Relaxed structures: InGa4As5

Films of InGa4As5 with (100) faces were cut to different thicknesses. Each has the bulk's composition, and bare surfaces. Indices refer to the conventional cell of the ordered crystal (Imm2). On the cubic axes of the simpler crystal in which Ga and In aren't told apart, (100) is of the type {110}. The in-plane lattice was held at the bulk's, and all atoms relaxed.

InGa4As5 (Imm2), relaxed in LDA (CP2K):
{"group": "Imm2", "cell": {"a": 4.034, "b": 20.183, "c": 5.703}, "sites": [["As", "2b", 0, 0.5, 0.2194], ["As", "4d", 0, 0.1064, 0.2579], ["As", "4d", 0, 0.3, 0.2566], ["Ga", "4d", 0, 0.2027, 0.0013], ["Ga", "4d", 0, 0.3967, 0.9994], ["In", "2a", 0, 0, 0]]}

The (100) surface of InGa4As5 (Imm2), 4.1 Å film, relaxed in PBE (VASP):
20
Lattice="5.8355 0 0 0 20.6476 0 0 0 15.0629" pbc="T T F"
As 1.629 8.113 6.134
As 1.629 12.534 6.134
As 1.845 0 6.312
As 1.638 4.074 6.333
As 1.638 16.574 6.333
In 2.704 10.324 7.131
Ga 2.676 6.144 7.19
Ga 2.676 14.504 7.19
Ga 2.724 2.084 7.329
Ga 2.724 18.564 7.329
Ga 5.642 8.24 7.734
Ga 5.642 12.408 7.734
In 5.622 0 7.932
Ga 5.594 4.18 7.873
Ga 5.594 16.467 7.873
As 4.556 6.25 8.73
As 4.556 14.398 8.73
As 4.762 10.324 8.751
As 4.547 2.21 8.929
As 4.547 18.437 8.929

The (100) surface of InGa4As5 (Imm2), 4.1 Å film, relaxed in LDA (CP2K):
20
Lattice="5.7029 0 0 0 20.1826 0 0 0 15.0629" pbc="T T F"
As 1.6 7.927 6.146
As 1.6 12.255 6.146
As 1.814 0 6.348
As 1.602 3.975 6.359
As 1.602 16.207 6.359
In 2.637 10.091 7.143
Ga 2.61 6.002 7.2
Ga 2.61 14.18 7.2
Ga 2.657 2.038 7.359
Ga 2.657 18.145 7.359
Ga 5.508 8.053 7.704
Ga 5.508 12.129 7.704
In 5.488 0 7.92
Ga 5.461 4.089 7.863
Ga 5.461 16.094 7.863
As 4.453 6.116 8.704
As 4.666 10.091 8.715
As 4.453 14.067 8.704
As 4.451 2.164 8.916
As 4.451 18.019 8.916

The (100) surface of InGa4As5 (Imm2), 6.2 Å film, relaxed in PBE (VASP):
30
Lattice="5.8355 0 0 0 20.6476 0 0 0 17.1258" pbc="T T F"
As 1.596 0 6.151
As 1.411 4.085 6.31
As 1.371 8.098 6.271
As 1.371 12.55 6.271
As 1.411 16.563 6.31
In 2.724 10.324 6.799
Ga 2.709 2.066 6.891
Ga 2.678 6.113 6.913
Ga 2.678 14.534 6.913
Ga 2.709 18.582 6.891
In 0.315 0 8.563
As 4.549 2.152 8.563
Ga 0.244 4.159 8.563
As 4.555 6.185 8.563
Ga 0.286 8.192 8.563
As 4.747 10.324 8.563
Ga 0.286 12.456 8.563
As 4.555 14.462 8.563
Ga 0.244 16.489 8.563
As 4.549 18.496 8.563
Ga 2.709 2.066 10.235
Ga 2.678 6.113 10.213
Ga 2.678 14.534 10.213
Ga 2.709 18.582 10.235
In 2.724 10.324 10.326
As 1.411 4.085 10.816
As 1.411 16.563 10.816
As 1.371 8.098 10.855
As 1.371 12.55 10.855
As 1.596 0 10.975

The (100) surface of InGa4As5 (Imm2), 6.2 Å film, relaxed in LDA (CP2K):
30
Lattice="5.7029 0 0 0 20.1826 0 0 0 17.1258" pbc="T T F"
As 1.561 0 6.195
As 1.327 7.914 6.315
As 1.327 12.268 6.315
As 1.371 3.992 6.358
As 1.371 16.191 6.358
In 2.657 10.091 6.846
Ga 2.652 2.019 6.935
Ga 2.652 18.164 6.935
Ga 2.618 5.976 6.95
Ga 2.618 14.206 6.95
In 0.328 0 8.563
As 4.458 2.106 8.563
Ga 0.244 4.075 8.563
As 4.454 6.051 8.563
Ga 0.283 8.009 8.563
As 4.645 10.091 8.563
Ga 0.283 12.174 8.563
As 4.454 14.131 8.563
Ga 0.244 16.107 8.563
As 4.458 18.077 8.563
Ga 2.652 2.019 10.191
Ga 2.618 5.976 10.176
Ga 2.618 14.206 10.176
Ga 2.652 18.164 10.191
In 2.657 10.091 10.28
As 1.371 3.992 10.768
As 1.327 7.914 10.811
As 1.327 12.268 10.811
As 1.371 16.191 10.768
As 1.561 0 10.931

The (100) surface of InGa4As5 (Imm2), 8.3 Å film, relaxed in PBE (VASP):
40
Lattice="5.8355 0 0 0 20.6476 0 0 0 19.1887" pbc="T T F"
As 1.622 0 6.179
As 1.374 8.076 6.193
As 1.374 12.572 6.193
As 1.406 4.072 6.328
As 1.406 16.576 6.328
In 2.633 10.324 6.845
Ga 2.661 2.066 7.042
Ga 2.624 6.111 6.997
Ga 2.624 14.537 6.997
Ga 2.661 18.581 7.042
Ga 0.16 8.198 8.374
Ga 0.16 12.449 8.374
In 0.193 0 8.458
Ga 0.133 4.162 8.483
As 4.674 10.324 8.512
Ga 0.133 16.486 8.483
As 4.489 6.193 8.604
As 4.489 14.454 8.604
As 4.476 2.163 8.695
As 4.476 18.485 8.695
As 1.558 8.161 10.494
As 1.558 12.487 10.494
As 1.571 4.13 10.585
As 1.571 16.517 10.585
As 1.756 0 10.677
Ga 3.05 6.162 10.706
In 3.111 10.324 10.731
Ga 3.05 14.486 10.706
Ga 3.077 2.126 10.815
Ga 3.077 18.522 10.815
Ga 5.579 8.258 12.147
Ga 5.579 12.39 12.147
Ga 5.541 4.213 12.192
Ga 5.541 16.435 12.192
In 5.551 0 12.344
As 4.324 6.252 12.861
As 4.324 14.395 12.861
As 4.292 2.248 12.996
As 4.54 10.324 13.01
As 4.292 18.4 12.996

The (100) surface of InGa4As5 (Imm2), 8.3 Å film, relaxed in LDA (CP2K):
40
Lattice="5.7029 0 0 0 20.1826 0 0 0 19.1887" pbc="T T F"
As 1.576 0 6.247
As 1.338 7.891 6.263
As 1.338 12.292 6.263
As 1.365 3.979 6.398
As 1.365 16.203 6.398
In 2.57 10.091 6.914
Ga 2.595 2.018 7.102
Ga 2.566 5.971 7.055
Ga 2.566 14.212 7.055
Ga 2.595 18.165 7.102
Ga 0.163 8.014 8.404
Ga 0.163 12.168 8.404
In 0.194 0 8.491
Ga 0.132 4.073 8.513
As 4.578 10.091 8.533
Ga 0.132 16.11 8.513
As 4.391 6.057 8.627
As 4.391 14.125 8.627
As 4.378 2.116 8.714
As 4.378 18.066 8.714
As 1.526 7.975 10.475
As 1.526 12.208 10.475
As 1.54 4.034 10.562
As 1.54 16.149 10.562
As 1.726 0 10.655
Ga 2.983 6.018 10.676
In 3.046 10.091 10.698
Ga 2.983 14.164 10.676
Ga 3.015 2.077 10.785
Ga 3.015 18.105 10.785
Ga 5.417 4.121 12.134
Ga 5.446 8.073 12.087
Ga 5.446 12.109 12.087
Ga 5.417 16.062 12.134
In 5.421 0 12.274
As 4.216 6.112 12.791
As 4.216 14.071 12.791
As 4.19 2.2 12.926
As 4.427 10.091 12.941
As 4.19 17.982 12.926
